Relaxed structures: Pb9TiO11

Biaxial strain was applied to Pb9TiO11 in the (001) plane. Positive strain is tensile. Indices refer to the conventional cell of the ordered crystal (P4). The atoms and the rest of the lattice relaxed, so that the only stress is the imposed one.

Pb9TiO11 (P4), relaxed in PBE+D3(BJ) (VASP):
{"group": "P4", "cell": {"a": 9.079, "c": 4.698}, "sites": [["O", "1b", 0.5, 0.5, 0.3894], ["O", "2c", 0, 0.5, 0.0085], ["O", "4d", 0.1047, 0.8018, 0.9955], ["O", "4d", 0.3033, 0.4055, 0.985], ["Pb", "1a", 0, 0, 0.2423], ["Pb", "4d", 0.1009, 0.3033, 0.7508], ["Pb", "4d", 0.1989, 0.6031, 0.2602], ["Ti", "1b", 0.5, 0.5, 0.0162]]}

Pb9TiO11 (P4), -0.75% biaxial strain in the (001) plane, relaxed in PBE+D3(BJ) (VASP):
{"group": "P4", "cell": {"a": 9.011, "c": 4.793}, "sites": [["O", "1b", 0.5, 0.5, 0.3894], ["O", "2c", 0, 0.5, 0.004], ["O", "4d", 0.1032, 0.8013, 0.9928], ["O", "4d", 0.3028, 0.4044, 0.9907], ["Pb", "1a", 0, 0, 0.2378], ["Pb", "4d", 0.1027, 0.3033, 0.751], ["Pb", "4d", 0.1962, 0.6038, 0.2582], ["Ti", "1b", 0.5, 0.5, 0.0246]]}

Pb9TiO11 (P4), -1.5% biaxial strain in the (001) plane, relaxed in PBE+D3(BJ) (VASP):
{"group": "P4", "cell": {"a": 8.943, "c": 4.888}, "sites": [["O", "1b", 0.5, 0.5, 0.3908], ["O", "2c", 0, 0.5, 0.9991], ["O", "4d", 0.1015, 0.8006, 0.9895], ["O", "4d", 0.3023, 0.4031, 0.9971], ["Pb", "1a", 0, 0, 0.2325], ["Pb", "4d", 0.1048, 0.3033, 0.7512], ["Pb", "4d", 0.1932, 0.6045, 0.256], ["Ti", "1b", 0.5, 0.5, 0.0341]]}

Pb9TiO11 (P4), -2.25% biaxial strain in the (001) plane, relaxed in PBE+D3(BJ) (VASP):
{"group": "P4", "cell": {"a": 8.874, "c": 4.974}, "sites": [["O", "1b", 0.5, 0.5, 0.3919], ["O", "2c", 0, 0.5, 0.9949], ["O", "4d", 0.1, 0.8001, 0.9867], ["O", "4d", 0.3018, 0.402, 0.0025], ["Pb", "1a", 0, 0, 0.228], ["Pb", "4d", 0.1066, 0.3034, 0.7511], ["Pb", "4d", 0.1906, 0.6051, 0.2544], ["Ti", "1b", 0.5, 0.5, 0.0419]]}

Pb9TiO11 (P4), -2.25% biaxial strain in the (001) plane, other dimensions held, relaxed in PBE+D3(BJ) (VASP):
{"group": "P4", "cell": {"a": 8.874, "c": 4.698}, "sites": [["O", "1b", 0.5, 0.5, 0.3915], ["O", "2c", 0, 0.5, 0.0049], ["O", "4d", 0.1037, 0.8015, 0.9953], ["O", "4d", 0.3016, 0.4038, 0.9855], ["Pb", "1a", 0, 0, 0.2487], ["Pb", "4d", 0.1006, 0.3025, 0.7434], ["Pb", "4d", 0.1975, 0.6031, 0.2672], ["Ti", "1b", 0.5, 0.5, 0.0148]]}
